Crystal record: WGeSi (Ibam)

The starting structure is that of WSi2 (I4/mmm), with 1/2 of the Si replaced by Ge in one ordered arrangement.

How was it computed?
We optimised the atoms and lattice with plane-wave PBEsol in GPAW, keeping the symmetry. We then ran r2SCAN (GPAW) on the result. For comparison we relaxed it with the machine-learned potential MACE-MPA-0.

Computing times, on virtual CPUs of a shared server
Method | k-points | One run
PBEsol (GPAW) | 8×8×8 | 2.1 min on 8 CPUs
r2SCAN (GPAW) | 8×8×8 | 7 min on 8 CPUs
MACE-MPA-0 | n/a | under 1 s on 1 CPU
One run is the wall time to compute the 12-atom cell from scratch, at fixed geometry with those k-points, plus any analysis of its bands, orbitals and charges, which differs between methods.

The density of states is a broadened average over interpolated bands, and can be 20% or more from the value at the Fermi level itself.

Where are the atoms?
{"space_group": "Ibam (No. 72)", "abc_angstrom": [8.007, 9.231, 4.602], "angles": [90, 90, 90], "sites": [["Si", "8j", 0.0838, 0.378, 0], ["Ge", "8j", 0.4127, 0.3729, 0], ["W", "8j", 0.2556, 0.1246, 0]]}

What does the calculation predict?
Formation energy (eV/atom): PBEsol gives −0.223, MACE-MPA-0 gives −0.142
Volume per atom (Å³): PBEsol gives 14.17, MACE-MPA-0 gives 14.39
Bulk modulus (GPa): MACE-MPA-0 gives 234
Density of states within 0.4 eV of E_F (states/eV per atom): PBEsol gives 0.20, r2SCAN gives 0.16

It has no band gap in PBEsol, and the states at the Fermi level are mainly W d.

What is known of its stability?
At 0 K, MACE-MPA-0 finds no imaginary vibration at the zone centre.